Crystal record: Sr2CdPBi (Cmc21)

Sr2CdPBi was built from Ca2CdSbBi (Cmc21) by replacing Sb by P, then replacing Ca by Sr.

VASP relaxed the cell in PBEsol, with PBE PAW potentials (P, Sr_sv, Cd, Bi_d), a 520 eV cutoff, Gaussian smearing of 0.02 eV. That geometry also served for the hybrid HSE06 (VASP). A copy was also relaxed with the machine-learned potential MACE-MPA-0+D3(BJ).

Computing times, on virtual CPUs of a shared Intel Xeon server
Method | k-points | One run
PBEsol (VASP) | 6×4×6 | 1.8 min on 6 CPUs
LC-ωPBE (VASP) | 3×2×3 | 2.5 min on 16 CPUs
HSE06 (VASP) | 4×3×4 | 10 min on 16 CPUs
MACE-MPA-0+D3(BJ) | n/a | under 1 s on 1 CPU
One run is the wall time to compute the 10-atom cell from scratch, at fixed geometry with those k-points, plus any analysis of its bands, orbitals and charges, which differs between methods. Semilocal runs correct the energies, forces and stresses of HSE06 (VASP) for a coarse k-mesh, and a single run's time leaves them out.

Spin-orbit coupling is left out of the properties listed below, though the crystal holds Bi. The formation energy's elemental references include orthorhombic P. Optical values are for the mean permittivity over polarisations, from direct transitions, broadened by 0.1 eV or more, and lack excitons, local fields and phonons. They have a k-mesh of their own (8×6×8), which can leave them a few per cent off. For HSE06 they come from the transitions of PBEsol, all moved by the difference between the direct gaps, which can jump by a few tenths of an eV where that gap changes its k-point or its bands. The onset of absorption is not the band gap. In tests on known crystals, it was typically 23% too low in PBEsol and 8% too low in r2SCAN, but 9% too high with the hybrid HSE06. The HSE06 k-mesh is coarse, which can put its gap about 0.1 eV off.

The crystal is orthorhombic (Cmc21). Its primitive cell in POSCAR format:
Sr2CdPBi
1.0
-4.5447 0 0
0 0 -7.231
-2.2724 -9.0248 0
Sr Cd P Bi
4 2 2 2
Direct
0.0219 0.5099 0.9562
0.9781 0.0099 0.0438
0.1853 0.8056 0.6294
0.8147 0.3056 0.3706
0.4067 0.6614 0.1866
0.5933 0.1614 0.8134
0.4431 0.2989 0.1139
0.5569 0.7989 0.8861
0.1782 0.287 0.6436
0.8218 0.787 0.3564

Property | PBEsol | HSE06 | MACE-MPA-0+D3(BJ)
Band gap (eV) | 0.22 | 0.84 | n/a
Formation energy (eV/atom) | −0.806 | n/a | −0.797
Volume per atom (Å³) | 29.66 | n/a | 29.51
Onset of strong absorption (10 per μm), in eV | 1.67 | 2.09 | n/a

The PBEsol gap is so narrow that the bands may be crossed or inverted. LC-ωPBE typically makes a semiconductor's gap 4.5 eV too wide. The hybrid LC-ωPBE in the program VASP disagrees on the band gap, giving 5.10 eV.

At 0 K, MACE-MPA-0+D3(BJ) finds no imaginary vibration in a supercell of 80 atoms.